Relaxed structures: In7N2PAs4

Hydrostatic pressure was applied to In7N2PAs4. The atoms and the lattice relaxed at each pressure.

In7N2PAs4 (Imm2), relaxed in PBEsol (VASP):
{"group": "Imm2", "cell": {"a": 4.077, "b": 4.079, "c": 39.66}, "sites": [["As", "2b", 0, 0.5, 0.2853], ["As", "2b", 0, 0.5, 0.7045], ["As", "2b", 0, 0.5, 0.866], ["As", "2b", 0, 0.5, 0.9979], ["In", "2a", 0, 0, 0.0381], ["In", "2a", 0, 0, 0.1641], ["In", "2a", 0, 0, 0.3259], ["In", "2a", 0, 0, 0.4576], ["In", "2a", 0, 0, 0.6132], ["In", "2a", 0, 0, 0.7447], ["In", "2a", 0, 0, 0.9065], ["N", "2b", 0, 0.5, 0.1386], ["N", "2b", 0, 0.5, 0.432], ["P", "2b", 0, 0.5, 0.5757]]}

In7N2PAs4 (Imm2), relaxed in optPBE-vdW (VASP):
{"group": "Imm2", "cell": {"a": 4.149, "b": 4.151, "c": 40.591}, "sites": [["As", "2a", 0, 0, 0.2853], ["As", "2a", 0, 0, 0.7047], ["As", "2a", 0, 0, 0.8659], ["As", "2a", 0, 0, 0.9981], ["In", "2b", 0, 0.5, 0.0382], ["In", "2b", 0, 0.5, 0.1643], ["In", "2b", 0, 0.5, 0.3258], ["In", "2b", 0, 0.5, 0.4579], ["In", "2b", 0, 0.5, 0.6129], ["In", "2b", 0, 0.5, 0.7447], ["In", "2b", 0, 0.5, 0.9062], ["N", "2a", 0, 0, 0.1385], ["N", "2a", 0, 0, 0.432], ["P", "2a", 0, 0, 0.5756]]}

In7N2PAs4 (Imm2), at 1.5 GPa, relaxed in r2SCAN (VASP):
{"group": "Imm2", "cell": {"a": 4.068, "b": 4.07, "c": 39.475}, "sites": [["As", "2a", 0, 0, 0.2853], ["As", "2a", 0, 0, 0.7046], ["As", "2a", 0, 0, 0.866], ["As", "2a", 0, 0, 0.9978], ["In", "2b", 0, 0.5, 0.038], ["In", "2b", 0, 0.5, 0.1642], ["In", "2b", 0, 0.5, 0.3259], ["In", "2b", 0, 0.5, 0.4576], ["In", "2b", 0, 0.5, 0.6133], ["In", "2b", 0, 0.5, 0.7447], ["In", "2b", 0, 0.5, 0.9064], ["N", "2a", 0, 0, 0.1387], ["N", "2a", 0, 0, 0.4319], ["P", "2a", 0, 0, 0.5757]]}

In7N2PAs4 (Imm2), at 1.5 GPa, relaxed in PBEsol (VASP):
{"group": "Imm2", "cell": {"a": 4.053, "b": 4.055, "c": 39.327}, "sites": [["As", "2b", 0, 0.5, 0.2853], ["As", "2b", 0, 0.5, 0.7045], ["As", "2b", 0, 0.5, 0.8661], ["As", "2b", 0, 0.5, 0.9979], ["In", "2a", 0, 0, 0.0381], ["In", "2a", 0, 0, 0.164], ["In", "2a", 0, 0, 0.3259], ["In", "2a", 0, 0, 0.4575], ["In", "2a", 0, 0, 0.6133], ["In", "2a", 0, 0, 0.7446], ["In", "2a", 0, 0, 0.9066], ["N", "2b", 0, 0.5, 0.1386], ["N", "2b", 0, 0.5, 0.432], ["P", "2b", 0, 0.5, 0.5757]]}

In7N2PAs4 (Imm2), at 1.5 GPa, relaxed in optPBE-vdW (VASP):
{"group": "Imm2", "cell": {"a": 4.119, "b": 4.122, "c": 40.212}, "sites": [["As", "2b", 0, 0.5, 0.2853], ["As", "2b", 0, 0.5, 0.7046], ["As", "2b", 0, 0.5, 0.866], ["As", "2b", 0, 0.5, 0.9981], ["In", "2a", 0, 0, 0.0382], ["In", "2a", 0, 0, 0.1642], ["In", "2a", 0, 0, 0.3258], ["In", "2a", 0, 0, 0.4578], ["In", "2a", 0, 0, 0.613], ["In", "2a", 0, 0, 0.7447], ["In", "2a", 0, 0, 0.9063], ["N", "2b", 0, 0.5, 0.1385], ["N", "2b", 0, 0.5, 0.432], ["P", "2b", 0, 0.5, 0.5756]]}

In7N2PAs4 (Imm2), at 3 GPa, relaxed in r2SCAN (VASP):
{"group": "Imm2", "cell": {"a": 4.049, "b": 4.05, "c": 39.137}, "sites": [["As", "2a", 0, 0, 0.2853], ["As", "2a", 0, 0, 0.7045], ["As", "2a", 0, 0, 0.8661], ["As", "2a", 0, 0, 0.9978], ["In", "2b", 0, 0.5, 0.038], ["In", "2b", 0, 0.5, 0.1641], ["In", "2b", 0, 0.5, 0.3259], ["In", "2b", 0, 0.5, 0.4575], ["In", "2b", 0, 0.5, 0.6134], ["In", "2b", 0, 0.5, 0.7447], ["In", "2b", 0, 0.5, 0.9065], ["N", "2a", 0, 0, 0.1386], ["N", "2a", 0, 0, 0.432], ["P", "2a", 0, 0, 0.5757]]}

In7N2PAs4 (Imm2), at 3 GPa, relaxed in PBEsol (VASP):
{"group": "Imm2", "cell": {"a": 4.032, "b": 4.034, "c": 39.013}, "sites": [["As", "2b", 0, 0.5, 0.2853], ["As", "2b", 0, 0.5, 0.7044], ["As", "2b", 0, 0.5, 0.8662], ["As", "2b", 0, 0.5, 0.9978], ["In", "2a", 0, 0, 0.0381], ["In", "2a", 0, 0, 0.1638], ["In", "2a", 0, 0, 0.3259], ["In", "2a", 0, 0, 0.4574], ["In", "2a", 0, 0, 0.6134], ["In", "2a", 0, 0, 0.7446], ["In", "2a", 0, 0, 0.9067], ["N", "2b", 0, 0.5, 0.1385], ["N", "2b", 0, 0.5, 0.432], ["P", "2b", 0, 0.5, 0.5757]]}

In7N2PAs4 (Imm2), at 3 GPa, relaxed in optPBE-vdW (VASP):
{"group": "Imm2", "cell": {"a": 4.093, "b": 4.096, "c": 39.864}, "sites": [["As", "2b", 0, 0.5, 0.2853], ["As", "2b", 0, 0.5, 0.7045], ["As", "2b", 0, 0.5, 0.866], ["As", "2b", 0, 0.5, 0.998], ["In", "2a", 0, 0, 0.0382], ["In", "2a", 0, 0, 0.1641], ["In", "2a", 0, 0, 0.3259], ["In", "2a", 0, 0, 0.4577], ["In", "2a", 0, 0, 0.6131], ["In", "2a", 0, 0, 0.7446], ["In", "2a", 0, 0, 0.9064], ["N", "2b", 0, 0.5, 0.1385], ["N", "2b", 0, 0.5, 0.432], ["P", "2b", 0, 0.5, 0.5756]]}

In7N2PAs4 (Imm2), at 4.5 GPa, relaxed in r2SCAN (VASP):
{"group": "Imm2", "cell": {"a": 4.03, "b": 4.032, "c": 38.841}, "sites": [["As", "2a", 0, 0, 0.2853], ["As", "2a", 0, 0, 0.7044], ["As", "2a", 0, 0, 0.8662], ["As", "2a", 0, 0, 0.9978], ["In", "2b", 0, 0.5, 0.038], ["In", "2b", 0, 0.5, 0.164], ["In", "2b", 0, 0.5, 0.3259], ["In", "2b", 0, 0.5, 0.4574], ["In", "2b", 0, 0.5, 0.6134], ["In", "2b", 0, 0.5, 0.7447], ["In", "2b", 0, 0.5, 0.9066], ["N", "2a", 0, 0, 0.1386], ["N", "2a", 0, 0, 0.432], ["P", "2a", 0, 0, 0.5757]]}

In7N2PAs4 (Imm2), at 4.5 GPa, relaxed in PBEsol (VASP):
{"group": "Imm2", "cell": {"a": 4.014, "b": 4.015, "c": 38.712}, "sites": [["As", "2a", 0, 0, 0.2853], ["As", "2a", 0, 0, 0.7043], ["As", "2a", 0, 0, 0.8663], ["As", "2a", 0, 0, 0.9978], ["In", "2b", 0, 0.5, 0.0381], ["In", "2b", 0, 0.5, 0.1637], ["In", "2b", 0, 0.5, 0.326], ["In", "2b", 0, 0.5, 0.4573], ["In", "2b", 0, 0.5, 0.6135], ["In", "2b", 0, 0.5, 0.7446], ["In", "2b", 0, 0.5, 0.9069], ["N", "2a", 0, 0, 0.1385], ["N", "2a", 0, 0, 0.432], ["P", "2a", 0, 0, 0.5758]]}

In7N2PAs4 (Imm2), at 4.5 GPa, relaxed in optPBE-vdW (VASP):
{"group": "Imm2", "cell": {"a": 4.07, "b": 4.073, "c": 39.537}, "sites": [["As", "2b", 0, 0.5, 0.2853], ["As", "2b", 0, 0.5, 0.7045], ["As", "2b", 0, 0.5, 0.8661], ["As", "2b", 0, 0.5, 0.998], ["In", "2a", 0, 0, 0.0382], ["In", "2a", 0, 0, 0.1639], ["In", "2a", 0, 0, 0.3259], ["In", "2a", 0, 0, 0.4576], ["In", "2a", 0, 0, 0.6132], ["In", "2a", 0, 0, 0.7446], ["In", "2a", 0, 0, 0.9065], ["N", "2b", 0, 0.5, 0.1385], ["N", "2b", 0, 0.5, 0.432], ["P", "2b", 0, 0.5, 0.5757]]}
